Relaxed structures: SnZrS3

Films of SnZrS3 with (010) faces were cut to different thicknesses. Each has the bulk's composition, and bare surfaces. The in-plane lattice was held at the bulk's, and all atoms relaxed.

SnZrS3 (Pnma), relaxed in HSE06:
{"group": "Pnma", "cell": {"a": 9.52, "b": 3.73, "c": 14.257}, "sites": [["S", "4c", 0.0141, 0.25, 0.1045], ["S", "4c", 0.1788, 0.25, 0.5035], ["S", "4c", 0.2368, 0.75, 0.2876], ["Sn", "4c", 0.06, 0.25, 0.3331], ["Zr", "4c", 0.1557, 0.25, 0.9503]]}

SnZrS3 (Pnma), relaxed in r2SCAN+D3(BJ):
{"group": "Pnma", "cell": {"a": 9.301, "b": 3.728, "c": 13.805}, "sites": [["S", "4c", 0.011, 0.25, 0.1079], ["S", "4c", 0.1704, 0.25, 0.5074], ["S", "4c", 0.228, 0.75, 0.2833], ["Sn", "4c", 0.0448, 0.25, 0.3284], ["Zr", "4c", 0.1623, 0.25, 0.9517]]}

The (010) surface of SnZrS3 (Pnma), 3.7 Å film, relaxed in HSE06:
20
Lattice="14.2465 0 0 0 9.5211 0 0 0 14.8478" pbc="T T F"
S 0.315 3.555 6.034
S 8.054 4.3 6.026
S 6.808 8.316 6.034
S 13.316 9.061 6.026
S 4.647 2.172 6.7
S 2.477 6.932 6.7
Sn 12.372 4.723 6.934
Sn 8.997 9.484 6.934
Zr 13.728 1.601 7.246
Zr 7.642 6.362 7.246
Zr 6.604 3.159 7.602
Zr 0.519 7.92 7.602
Sn 5.249 0.037 7.914
Sn 1.874 4.798 7.914
S 11.77 2.589 8.147
S 9.6 7.349 8.147
S 0.931 0.461 8.822
S 7.439 1.205 8.814
S 6.192 5.221 8.822
S 13.931 5.966 8.814

The (010) surface of SnZrS3 (Pnma), 3.7 Å film, relaxed in PBEsol:
20
Lattice="13.6149 0 0 0 9.1867 0 0 0 14.8478" pbc="T T F"
S 0.092 3.483 5.941
S 6.716 8.077 5.941
S 7.949 4.094 6.197
S 12.474 8.687 6.197
S 4.383 2.07 6.431
S 2.425 6.663 6.431
Sn 8.748 0.092 7.178
Sn 11.674 4.685 7.178
Zr 13.053 1.58 7.297
Zr 7.369 6.173 7.297
Zr 6.245 3.014 7.551
Zr 0.562 7.607 7.551
Sn 1.941 4.502 7.669
Sn 4.866 9.095 7.669
S 11.19 2.524 8.417
S 9.232 7.117 8.417
S 1.141 0.499 8.651
S 5.666 5.093 8.651
S 6.899 1.11 8.906
S 13.523 5.703 8.906

The (010) surface of SnZrS3 (Pnma), 3.7 Å film, relaxed in r2SCAN:
20
Lattice="14.0893 0 0 0 9.4616 0 0 0 14.8478" pbc="T T F"
S 0.352 3.546 6.029
S 7.96 4.259 6.011
S 6.692 8.277 6.029
S 13.174 8.99 6.011
S 4.53 2.129 6.765
S 2.515 6.86 6.765
Sn 8.912 0.008 6.882
Sn 12.222 4.739 6.882
Zr 13.563 1.601 7.234
Zr 7.571 6.332 7.234
Zr 6.518 3.129 7.614
Zr 0.527 7.86 7.614
Sn 1.867 4.722 7.966
Sn 5.178 9.453 7.966
S 11.575 2.602 8.083
S 9.559 7.333 8.083
S 0.915 0.471 8.837
S 7.397 1.185 8.819
S 6.13 5.202 8.837
S 13.737 5.916 8.819

The (010) surface of SnZrS3 (Pnma), 3.7 Å film, relaxed in r2SCAN+D3(BJ):
20
Lattice="13.8052 0 0 0 9.2956 0 0 0 14.8478" pbc="T T F"
S 0.318 3.501 6.002
S 7.852 4.152 6.034
S 6.585 8.149 6.002
S 12.856 8.8 6.034
S 4.373 2.064 6.736
S 2.53 6.712 6.736
Sn 8.791 0.073 6.901
Sn 11.917 4.72 6.901
Zr 13.253 1.584 7.237
Zr 7.455 6.232 7.237
Zr 6.35 3.063 7.61
Zr 0.552 7.711 7.61
Sn 1.888 4.575 7.947
Sn 5.014 9.223 7.947
S 11.275 2.584 8.112
S 9.432 7.231 8.112
S 0.949 0.496 8.814
S 7.22 1.146 8.846
S 5.953 5.144 8.814
S 13.487 5.794 8.846

The (010) surface of SnZrS3 (Pnma), 5.5 Å film, relaxed in HSE06:
30
Lattice="14.2465 0 0 0 9.5211 0 0 0 16.6955" pbc="T T F"
S 6.302 1.523 5.264
S 0.821 6.283 5.264
Sn 14.104 3.915 5.641
Sn 7.266 8.675 5.641
S 13.547 0.755 6.29
S 7.823 5.516 6.29
S 2.052 2.85 6.591
S 5.072 7.611 6.591
Zr 7.046 3.291 6.68
Zr 0.077 8.052 6.68
Zr 0.497 1.681 8.348
S 8.514 2.419 8.348
S 13.535 3.892 8.348
S 5.36 4.02 8.348
Sn 2.022 4.719 8.348
Zr 6.626 6.442 8.348
S 12.855 7.18 8.348
S 7.835 8.653 8.348
S 1.763 8.78 8.348
Sn 5.102 9.479 8.348
Zr 7.046 3.291 10.016
Zr 0.077 8.052 10.016
S 2.052 2.85 10.104
S 5.072 7.611 10.104
S 13.547 0.755 10.406
S 7.823 5.516 10.406
Sn 14.104 3.915 11.054
Sn 7.266 8.675 11.054
S 6.302 1.523 11.432
S 0.821 6.283 11.432

The (010) surface of SnZrS3 (Pnma), 5.5 Å film, relaxed in PBEsol:
30
Lattice="13.6149 0 0 0 9.1867 0 0 0 16.6955" pbc="T T F"
S 5.862 1.463 5.309
S 0.945 6.056 5.309
Sn 13.509 3.722 5.658
Sn 6.913 8.316 5.658
S 12.888 0.789 6.282
S 7.535 5.382 6.282
S 2.107 2.722 6.608
S 4.7 7.315 6.608
Zr 6.797 3.157 6.69
Zr 0.01 7.751 6.69
Sn 4.756 0.051 8.348
Zr 0.528 1.637 8.348
S 8.298 2.327 8.348
S 5.098 3.819 8.348
S 12.917 3.811 8.348
Sn 2.052 4.644 8.348
Zr 6.279 6.231 8.348
S 12.124 6.921 8.348
S 1.71 8.412 8.348
S 7.505 8.404 8.348
Zr 6.797 3.157 10.006
Zr 0.01 7.751 10.006
S 2.107 2.722 10.087
S 4.7 7.315 10.087
S 12.888 0.789 10.413
S 7.535 5.382 10.413
Sn 13.509 3.722 11.038
Sn 6.913 8.316 11.038
S 5.862 1.463 11.387
S 0.945 6.056 11.387

The (010) surface of SnZrS3 (Pnma), 5.5 Å film, relaxed in r2SCAN:
30
Lattice="14.0893 0 0 0 9.4616 0 0 0 16.6955" pbc="T T F"
S 6.161 1.517 5.242
S 0.883 6.248 5.242
Sn 13.978 3.903 5.644
Sn 7.156 8.634 5.644
S 13.395 0.754 6.283
S 7.739 5.485 6.283
S 2.092 2.824 6.583
S 4.953 7.555 6.583
Zr 6.953 3.26 6.673
Zr 0.092 7.991 6.673
Zr 0.509 1.679 8.348
S 8.432 2.395 8.348
S 13.39 3.881 8.348
S 5.259 3.982 8.348
Sn 2.126 4.686 8.348
Zr 6.535 6.41 8.348
S 12.702 7.126 8.348
S 7.744 8.612 8.348
S 1.786 8.713 8.348
Sn 4.919 9.417 8.348
Zr 6.953 3.26 10.022
Zr 0.092 7.991 10.022
S 2.092 2.824 10.112
S 4.953 7.555 10.112
S 13.395 0.754 10.412
S 7.739 5.485 10.412
Sn 13.978 3.903 11.052
Sn 7.156 8.634 11.052
S 6.161 1.517 11.453
S 0.883 6.248 11.453

The (010) surface of SnZrS3 (Pnma), 5.5 Å film, relaxed in r2SCAN+D3(BJ):
30
Lattice="13.8052 0 0 0 9.2956 0 0 0 16.6955" pbc="T T F"
S 6.027 1.511 5.26
S 0.876 6.158 5.26
Sn 13.679 3.818 5.635
Sn 7.029 8.466 5.635
S 13.017 0.777 6.29
S 7.691 5.425 6.29
S 2.076 2.747 6.584
S 4.826 7.395 6.584
Zr 6.958 3.188 6.677
Zr 13.75 7.836 6.677
Zr 0.478 1.649 8.348
S 8.468 2.361 8.348
S 5.244 3.851 8.348
S 13.109 3.855 8.348
Sn 2.127 4.619 8.348
Zr 6.425 6.297 8.348
S 12.239 7.009 8.348
S 1.659 8.499 8.348
S 7.599 8.503 8.348
Sn 4.775 9.267 8.348
Zr 6.958 3.188 10.018
Zr 13.75 7.836 10.018
S 2.076 2.747 10.111
S 4.826 7.395 10.111
S 13.017 0.777 10.406
S 7.691 5.425 10.406
Sn 13.679 3.818 11.06
Sn 7.029 8.466 11.06
S 6.027 1.511 11.435
S 0.876 6.158 11.435

The (010) surface of SnZrS3 (Pnma), 7.4 Å film, relaxed in HSE06:
40
Lattice="14.2465 0 0 0 9.5211 0 0 0 18.5433" pbc="T T F"
S 5.515 1.911 5.511
S 1.608 6.672 5.511
S 8.781 4.7 6.334
S 12.589 9.46 6.334
S 13.96 3.337 6.471
S 7.409 8.097 6.471
Zr 6.91 3.267 6.881
Zr 0.214 8.027 6.881
Sn 11.678 4.506 7.167
Sn 9.692 9.266 7.167
Sn 5.502 0.215 7.389
Sn 1.621 4.975 7.389
Zr 13.379 1.584 8.093
Zr 7.991 6.345 8.093
S 1.367 0.076 8.251
S 5.756 4.836 8.251
S 7.441 1.643 8.584
S 11.185 2.515 8.595
S 13.929 6.404 8.584
S 10.184 7.276 8.595
S 4.062 2.245 9.949
S 3.061 7.006 9.949
S 0.318 3.117 9.959
S 6.806 7.878 9.959
S 8.491 4.685 10.292
S 12.879 9.445 10.292
Zr 6.256 3.176 10.45
Zr 0.867 7.937 10.45
Sn 12.626 4.546 11.154
Sn 8.744 9.306 11.154
Sn 4.555 0.255 11.377
Sn 2.568 5.015 11.377
Zr 14.033 1.494 11.662
Zr 7.337 6.254 11.662
S 6.837 1.424 12.072
S 0.286 6.184 12.072
S 1.658 0.061 12.21
S 5.466 4.822 12.21
S 12.639 2.849 13.032
S 8.731 7.61 13.032

The (010) surface of SnZrS3 (Pnma), 7.4 Å film, relaxed in PBEsol:
40
Lattice="13.6149 0 0 0 9.1867 0 0 0 18.5433" pbc="T T F"
S 4.769 1.862 5.747
S 2.039 6.455 5.747
S 8.309 4.509 6.259
S 12.114 9.102 6.259
S 13.456 3.295 6.506
S 6.966 7.888 6.506
Zr 6.407 3.14 6.906
Zr 0.401 7.733 6.906
Sn 11.057 4.47 7.129
Sn 9.365 9.063 7.129
Sn 5.006 0.146 7.599
Sn 1.802 4.739 7.599
Zr 12.825 1.546 8.064
Zr 7.598 6.14 8.064
S 1.435 0.128 8.34
S 5.373 4.721 8.34
S 10.57 2.388 8.503
S 9.853 6.982 8.503
S 7.071 1.552 8.572
S 13.352 6.145 8.572
S 3.762 2.205 10.04
S 0.263 3.041 9.971
S 3.045 6.798 10.04
S 6.544 7.635 9.971
S 8.242 4.465 10.203
S 12.18 9.059 10.203
Zr 6.017 3.047 10.48
Zr 0.79 7.64 10.48
Sn 11.813 4.448 10.945
Sn 8.609 9.041 10.945
Sn 4.25 0.124 11.414
Sn 2.558 4.717 11.414
Zr 13.214 1.453 11.638
Zr 7.208 6.047 11.638
S 6.649 1.298 12.038
S 0.158 5.892 12.038
S 1.501 0.084 12.284
S 5.306 4.678 12.284
S 11.576 2.731 12.796
S 8.846 7.325 12.796

The (010) surface of SnZrS3 (Pnma), 7.4 Å film, relaxed in r2SCAN:
40
Lattice="14.0893 0 0 0 9.4616 0 0 0 18.5433" pbc="T T F"
S 5.286 1.893 5.552
S 1.759 6.624 5.552
S 8.645 4.648 6.298
S 12.489 9.379 6.298
S 13.876 3.317 6.447
S 7.258 8.048 6.447
Zr 6.753 3.236 6.873
Zr 0.291 7.967 6.873
Sn 11.569 4.509 7.079
Sn 9.565 9.24 7.079
Sn 5.342 0.18 7.42
Sn 1.702 4.91 7.42
Zr 13.242 1.575 8.068
Zr 7.892 6.306 8.068
S 1.401 0.089 8.277
S 5.644 4.819 8.277
S 11.031 2.531 8.514
S 10.103 7.261 8.514
S 7.322 1.609 8.567
S 13.812 6.34 8.567
S 3.986 2.2 10.03
S 0.277 3.122 9.976
S 3.058 6.931 10.03
S 6.768 7.852 9.976
S 8.446 4.642 10.266
S 12.688 9.373 10.266
Zr 6.197 3.155 10.475
Zr 0.847 7.886 10.475
Sn 12.387 4.551 11.123
Sn 8.747 9.282 11.123
Sn 4.525 0.222 11.464
Sn 2.52 4.952 11.464
Zr 13.798 1.495 11.67
Zr 7.336 6.226 11.67
S 6.831 1.413 12.096
S 0.214 6.144 12.096
S 1.6 0.082 12.245
S 5.444 4.813 12.245
S 12.33 2.838 12.991
S 8.804 7.569 12.991
